Relaxed structures: Cu2In2S3Te

Hydrostatic pressure was applied to Cu2In2S3Te. The atoms and the lattice relaxed at each pressure.

Cu2In2S3Te (C2), at 1 GPa, relaxed in HSE06 (VASP):
{"group": "C2", "cell": {"a": 12.761, "b": 5.7, "c": 5.682, "beta": 116.3}, "sites": [["Cu", "4c", 0.1381, 0.0011, 0.8613], ["In", "4c", 0.1292, 0.5391, 0.3931], ["S", "2b", 0, 0.7971, 0.5], ["S", "4c", 0.25, 0.7737, 0.2333], ["Te", "2a", 0, 0.2337, 0]]}

Cu2In2S3Te (C2), at 1 GPa, relaxed in PBEsol (GPAW):
{"group": "C2", "cell": {"a": 12.629, "b": 5.643, "c": 5.608, "beta": 116.22}, "sites": [["Cu", "4c", 0.138, 0, 0.415], ["In", "4c", 0.1296, 0.4595, 0.8653], ["S", "2b", 0, 0.1938, 0.5], ["S", "4c", 0.2497, 0.7277, 0.7222], ["Te", "2a", 0, 0.7733, 0]]}

Cu2In2S3Te (C2), at 1 GPa, relaxed in r2SCAN (VASP):
{"group": "C2", "cell": {"a": 12.717, "b": 5.687, "c": 5.647, "beta": 116.22}, "sites": [["Cu", "4c", 0.1382, 0.9998, 0.4154], ["In", "4c", 0.1297, 0.4595, 0.8648], ["S", "2b", 0, 0.1968, 0.5], ["S", "4c", 0.2498, 0.7279, 0.7252], ["Te", "2a", 0, 0.7702, 0]]}

Cu2In2S3Te (C2), at 2 GPa, relaxed in HSE06 (VASP):
{"group": "C2", "cell": {"a": 12.711, "b": 5.676, "c": 5.655, "beta": 116.3}, "sites": [["Cu", "4c", 0.1382, 0.0009, 0.8611], ["In", "4c", 0.1291, 0.5393, 0.393], ["S", "2b", 0, 0.7981, 0.5], ["S", "4c", 0.25, 0.7738, 0.2324], ["Te", "2a", 0, 0.2326, 0]]}

Cu2In2S3Te (C2), at 2 GPa, relaxed in PBEsol (GPAW):
{"group": "C2", "cell": {"a": 12.575, "b": 5.621, "c": 5.581, "beta": 116.21}, "sites": [["Cu", "4c", 0.1382, 0.0001, 0.4157], ["In", "4c", 0.1296, 0.4594, 0.8654], ["S", "2b", 0, 0.1935, 0.5], ["S", "4c", 0.2497, 0.7274, 0.722], ["Te", "2a", 0, 0.774, 0]]}

Cu2In2S3Te (C2), at 2 GPa, relaxed in r2SCAN (VASP):
{"group": "C2", "cell": {"a": 12.658, "b": 5.662, "c": 5.62, "beta": 116.2}, "sites": [["Cu", "4c", 0.1383, 0.0001, 0.416], ["In", "4c", 0.1297, 0.4593, 0.8649], ["S", "2b", 0, 0.1962, 0.5], ["S", "4c", 0.2498, 0.7278, 0.7247], ["Te", "2a", 0, 0.7709, 0]]}

Cu2In2S3Te (C2), at 3 GPa, relaxed in HSE06 (VASP):
{"group": "C2", "cell": {"a": 12.662, "b": 5.653, "c": 5.629, "beta": 116.3}, "sites": [["Cu", "4c", 0.1384, 0.0007, 0.8605], ["In", "4c", 0.1291, 0.5394, 0.3926], ["S", "2b", 0, 0.7987, 0.5], ["S", "4c", 0.25, 0.7741, 0.2318], ["Te", "2a", 0, 0.2315, 0]]}

Cu2In2S3Te (C2), at 3 GPa, relaxed in PBEsol (GPAW):
{"group": "C2", "cell": {"a": 12.523, "b": 5.599, "c": 5.556, "beta": 116.2}, "sites": [["Cu", "4c", 0.1384, 0.0002, 0.4164], ["In", "4c", 0.1295, 0.4594, 0.8656], ["S", "2b", 0, 0.1933, 0.5], ["S", "4c", 0.2497, 0.7271, 0.7217], ["Te", "2a", 0, 0.7748, 0]]}

Cu2In2S3Te (C2), at 3 GPa, relaxed in r2SCAN (VASP):
{"group": "C2", "cell": {"a": 12.603, "b": 5.639, "c": 5.594, "beta": 116.18}, "sites": [["Cu", "4c", 0.1385, 0.0003, 0.4164], ["In", "4c", 0.1297, 0.4592, 0.8649], ["S", "2b", 0, 0.1956, 0.5], ["S", "4c", 0.2498, 0.7277, 0.7242], ["Te", "2a", 0, 0.7716, 0]]}

Cu2In2S3Te (C2), at 4 GPa, relaxed in HSE06 (VASP):
{"group": "C2", "cell": {"a": 12.615, "b": 5.632, "c": 5.605, "beta": 116.29}, "sites": [["Cu", "4c", 0.1386, 0.0005, 0.8603], ["In", "4c", 0.129, 0.5395, 0.3925], ["S", "2b", 0, 0.7994, 0.5], ["S", "4c", 0.25, 0.7743, 0.2313], ["Te", "2a", 0, 0.2307, 0]]}

Cu2In2S3Te (C2), at 4 GPa, relaxed in PBEsol (GPAW):
{"group": "C2", "cell": {"a": 12.474, "b": 5.579, "c": 5.531, "beta": 116.2}, "sites": [["Cu", "4c", 0.1385, 0.0003, 0.4173], ["In", "4c", 0.1295, 0.4593, 0.8659], ["S", "2b", 0, 0.1931, 0.5], ["S", "4c", 0.2497, 0.7267, 0.7215], ["Te", "2a", 0, 0.7756, 0]]}

Cu2In2S3Te (C2), at 4 GPa, relaxed in r2SCAN (VASP):
{"group": "C2", "cell": {"a": 12.551, "b": 5.618, "c": 5.569, "beta": 116.17}, "sites": [["Cu", "4c", 0.1386, 0.0005, 0.4169], ["In", "4c", 0.1297, 0.459, 0.865], ["S", "2b", 0, 0.1951, 0.5], ["S", "4c", 0.2498, 0.7275, 0.7237], ["Te", "2a", 0, 0.7722, 0]]}
